Relaxed structures: Pd5PbSb

In Pd5PbSb, a fraction x of the Sb atoms was replaced by Bi. Every composition used one cell of 14 atoms with 2 of these sites, and the atoms and the lattice relaxed.

Pd10Pb2BiSb (I4/mmm), relaxed in PBEsol (VASP):
{"group": "I4/mmm", "cell": {"a": 5.698, "c": 15.305}, "sites": [["Bi", "2a", 0, 0, 0], ["Pb", "4d", 0, 0.5, 0.25], ["Pd", "4e", 0, 0, 0.248], ["Pd", "16m", 0.2465, 0.2465, 0.3832], ["Sb", "2b", 0, 0, 0.5]]}

Pd5PbBi (P4/mmm), relaxed in r2SCAN (VASP):
{"group": "P4/mmm", "cell": {"a": 4.054, "c": 7.913}, "sites": [["Bi", "1b", 0, 0, 0.5], ["Pb", "1c", 0.5, 0.5, 0], ["Pd", "1a", 0, 0, 0], ["Pd", "4i", 0, 0.5, 0.26]]}

Pd5PbBi (P4/mmm), relaxed in PBEsol (VASP):
{"group": "P4/mmm", "cell": {"a": 4.012, "c": 7.857}, "sites": [["Bi", "1b", 0, 0, 0.5], ["Pb", "1c", 0.5, 0.5, 0], ["Pd", "1a", 0, 0, 0], ["Pd", "4i", 0, 0.5, 0.2591]]}
